Crystal record: Li2HSeCl (Imma)

This crystal was derived from Li2HOI (Pnma) by replacing I by Cl, then replacing O by Se.

How was it computed?
We optimised the atoms and lattice with plane-wave PBEsol in VASP, keeping the symmetry. We then ran the hybrid PBE0 (VASP) on the result. For comparison we relaxed it with the machine-learned potential MACE-MPA-0.

Computing times, on virtual CPUs of a shared server
Method | k-points | One run
PBEsol (VASP) | 2×3×3 | not given
r2SCAN (GPAW) | 2×3×3 | 17 min on 4 CPUs
PBE0 (VASP) | 1×2×2 | not given
MACE-MPA-0 | n/a | under 1 s on 1 CPU
One run is the wall time to compute the 20-atom cell from scratch, at fixed geometry with those k-points, plus any analysis of its bands, orbitals and charges, which differs between methods.

An atom moved by 1.2 Å as the cell relaxed, so its bonds may not be those that it was built with. Relaxed with PBEsol (Quantum ESPRESSO) in place of PBEsol (VASP), this cell has proportions that differ by 5%, so its geometry is uncertain.

What does the calculation predict?
Band gap (eV): PBEsol gives 3.09, PBE0 gives 4.98
Formation energy (eV/atom): PBEsol gives −1.075, MACE-MPA-0 gives −1.102
Volume per atom (Å³): PBEsol gives 19.53, MACE-MPA-0 gives 21.31
Mean static permittivity: PBEsol gives 5.3

In PBEsol the valence edge is mainly Se p.

What is known of its stability?
At 0 K, PBEsol finds no imaginary vibration at the zone centre, though MACE-MPA-0 finds a vibration that is very soft or unstable.

Where are the atoms?
The crystal is orthorhombic (Imma). Its 20-atom cell in fractional coordinates:
a, b, c = 10.705, 6.381, 5.719 Å; α, β, γ = 90°, 90°, 90°
H 0.5 0.25 0.5453
H 0 0.25 0.9547
H 0.5 0.75 0.4547
H 0 0.75 0.0453
Li 0.8457 0 0.5
Li 0.3457 0.5 0
Li 0.1543 0.5 0.5
Li 0.6543 0 0
Li 0.1543 0 0.5
Li 0.6543 0.5 0
Li 0.8457 0.5 0.5
Li 0.3457 0 0
Se 0.5 0.25 0.8034
Se 0 0.25 0.6966
Se 0.5 0.75 0.1966
Se 0 0.75 0.3034
Cl 0.75 0.25 0.25
Cl 0.25 0.25 0.25
Cl 0.25 0.75 0.75
Cl 0.75 0.75 0.75